Relaxed structures: YHf2V

In YHf2V, every V atom was replaced by Nb or Ta. Each began in the structure of YHf2V, and the atoms and the lattice relaxed within its symmetry.

YHf2Ta (Pmm2), held on the lattice of YHf2V, relaxed in PBE (VASP):
{"group": "Pmm2", "cell": {"a": 3.323, "b": 4.906, "c": 5.499}, "sites": [["Hf", "1b", 0, 0.5, 0.6835], ["Hf", "1d", 0.5, 0.5, 0.146], ["Ta", "1a", 0, 0, 0.9997], ["Y", "1c", 0.5, 0, 0.5042]]}
